Relaxed structures: Nb4InGaB2

In Nb4InGaB2, one In atom in 4 was replaced by Ge, Cd or Pb. All runs used one cell of 32 atoms, in which the atoms and the lattice relaxed.

Nb4InGaB2 (P-6m2), relaxed in r2SCAN+rVV10:
{"group": "P-6m2", "cell": {"a": 3.212, "c": 14.066}, "sites": [["B", "2i", "2/3", "1/3", 0.259], ["Ga", "1d", "1/3", "2/3", 0.5], ["In", "1a", 0, 0, 0], ["Nb", "2g", 0, 0, 0.3481], ["Nb", "2h", "1/3", "2/3", 0.1706]]}

Ge substituting for In in Nb4InGaB2 (P-6m2), 1 in 4, relaxed in r2SCAN:
{"group": "P-6m2", "cell": {"a": 6.434, "c": 13.945}, "sites": [["B", "2i", "2/3", "1/3", 0.2553], ["B", "6n", 0.1674, 0.3347, 0.2571], ["Ga", "1b", 0, 0, 0.5], ["Ga", "3k", 0.5017, 0.0034, 0.5], ["Ge", "1c", "1/3", "2/3", 0], ["In", "3j", 0.3287, 0.1643, 0], ["Nb", "2g", 0, 0, 0.1692], ["Nb", "2h", "1/3", "2/3", 0.3473], ["Nb", "6n", 0.0035, 0.5017, 0.1661], ["Nb", "6n", 0.3344, 0.1672, 0.3462]]}

Ge substituting for In in Nb4InGaB2 (P-6m2), 1 in 4, relaxed in PBEsol:
{"group": "P-6m2", "cell": {"a": 6.385, "c": 13.875}, "sites": [["B", "2i", "2/3", "1/3", 0.2551], ["B", "6n", 0.1673, 0.3346, 0.2568], ["Ga", "1b", 0, 0, 0.5], ["Ga", "3k", 0.5014, 0.0027, 0.5], ["Ge", "1c", "1/3", "2/3", 0], ["In", "3j", 0.3291, 0.1645, 0], ["Nb", "2g", 0, 0, 0.1686], ["Nb", "2h", "1/3", "2/3", 0.347], ["Nb", "6n", 0.0034, 0.5017, 0.1657], ["Nb", "6n", 0.3344, 0.1672, 0.3461]]}

Ge substituting for In in Nb4InGaB2 (P-6m2), 1 in 4, relaxed in r2SCAN+rVV10:
{"group": "P-6m2", "cell": {"a": 6.418, "c": 13.906}, "sites": [["B", "2i", "2/3", "1/3", 0.2552], ["B", "6n", 0.1674, 0.3347, 0.2571], ["Ga", "1b", 0, 0, 0.5], ["Ga", "3k", 0.5015, 0.003, 0.5], ["Ge", "1c", "1/3", "2/3", 0], ["In", "3j", 0.3286, 0.1643, 0], ["Nb", "2g", 0, 0, 0.1689], ["Nb", "2h", "1/3", "2/3", 0.3475], ["Nb", "6n", 0.0035, 0.5017, 0.1657], ["Nb", "6n", 0.3345, 0.1672, 0.3465]]}

Cd substituting for In in Nb4InGaB2 (P-6m2), 1 in 4, relaxed in r2SCAN:
{"group": "P-6m2", "cell": {"a": 6.445, "c": 14.092}, "sites": [["B", "2i", "2/3", "1/3", 0.2583], ["B", "6n", 0.1665, 0.3329, 0.2594], ["Cd", "1c", "1/3", "2/3", 0], ["Ga", "1b", 0, 0, 0.5], ["Ga", "3k", 0.5003, 0.0006, 0.5], ["In", "3j", 0.334, 0.167, 0], ["Nb", "2g", 0, 0, 0.1716], ["Nb", "2h", "1/3", "2/3", 0.3483], ["Nb", "6n", 0.0015, 0.5007, 0.1717], ["Nb", "6n", 0.3335, 0.1668, 0.3483]]}

Cd substituting for In in Nb4InGaB2 (P-6m2), 1 in 4, relaxed in PBEsol:
{"group": "P-6m2", "cell": {"a": 6.4, "c": 13.993}, "sites": [["B", "2i", "2/3", "1/3", 0.2582], ["B", "6n", 0.1665, 0.333, 0.2591], ["Cd", "1c", "1/3", "2/3", 0], ["Ga", "1b", 0, 0, 0.5], ["Ga", "3k", 0.5002, 0.0004, 0.5], ["In", "3j", 0.3336, 0.1668, 0], ["Nb", "2g", 0, 0, 0.1711], ["Nb", "2h", "1/3", "2/3", 0.3482], ["Nb", "6n", 0.0013, 0.5007, 0.1711], ["Nb", "6n", 0.3335, 0.1668, 0.3482]]}

Cd substituting for In in Nb4InGaB2 (P-6m2), 1 in 4, relaxed in r2SCAN+rVV10:
{"group": "P-6m2", "cell": {"a": 6.429, "c": 14.048}, "sites": [["B", "2i", "2/3", "1/3", 0.2582], ["B", "6n", 0.1665, 0.3329, 0.2593], ["Cd", "1c", "1/3", "2/3", 0], ["Ga", "1b", 0, 0, 0.5], ["Ga", "3k", 0.5003, 0.0006, 0.5], ["In", "3j", 0.334, 0.167, 0], ["Nb", "2g", 0, 0, 0.1711], ["Nb", "2h", "1/3", "2/3", 0.3484], ["Nb", "6n", 0.0015, 0.5007, 0.1713], ["Nb", "6n", 0.3335, 0.1668, 0.3484]]}

Pb substituting for In in Nb4InGaB2 (P-6m2), 1 in 4, relaxed in r2SCAN:
{"group": "P-6m2", "cell": {"a": 6.45, "c": 14.097}, "sites": [["B", "2i", "2/3", "1/3", 0.26], ["B", "6n", 0.1668, 0.3337, 0.2593], ["Ga", "1b", 0, 0, 0.5], ["Ga", "3k", 0.5003, 0.0006, 0.5], ["In", "3j", 0.3327, 0.1664, 0], ["Nb", "2g", 0, 0, 0.1708], ["Nb", "2h", "1/3", "2/3", 0.3483], ["Nb", "6n", 0.3331, 0.1665, 0.3481], ["Nb", "6n", 0.5007, 0.0014, 0.1713], ["Pb", "1c", "1/3", "2/3", 0]]}

Pb substituting for In in Nb4InGaB2 (P-6m2), 1 in 4, relaxed in PBEsol:
{"group": "P-6m2", "cell": {"a": 6.401, "c": 14.02}, "sites": [["B", "2i", "2/3", "1/3", 0.2597], ["B", "6n", 0.1668, 0.3336, 0.259], ["Ga", "1b", 0, 0, 0.5], ["Ga", "3k", 0.5002, 0.0004, 0.5], ["In", "3j", 0.3327, 0.1664, 0], ["Nb", "2g", 0, 0, 0.1703], ["Nb", "2h", "1/3", "2/3", 0.3481], ["Nb", "6n", 0.3331, 0.1665, 0.348], ["Nb", "6n", 0.5007, 0.0013, 0.1707], ["Pb", "1c", "1/3", "2/3", 0]]}

Pb substituting for In in Nb4InGaB2 (P-6m2), 1 in 4, relaxed in r2SCAN+rVV10:
{"group": "P-6m2", "cell": {"a": 6.434, "c": 14.053}, "sites": [["B", "2i", "2/3", "1/3", 0.2599], ["B", "6n", 0.1668, 0.3337, 0.2593], ["Ga", "1b", 0, 0, 0.5], ["Ga", "3k", 0.5001, 0.0003, 0.5], ["In", "3j", 0.3327, 0.1664, 0], ["Nb", "2g", 0, 0, 0.1704], ["Nb", "2h", "1/3", "2/3", 0.3485], ["Nb", "6n", 0.3331, 0.1666, 0.3484], ["Nb", "6n", 0.5007, 0.0013, 0.1708], ["Pb", "1c", "1/3", "2/3", 0]]}
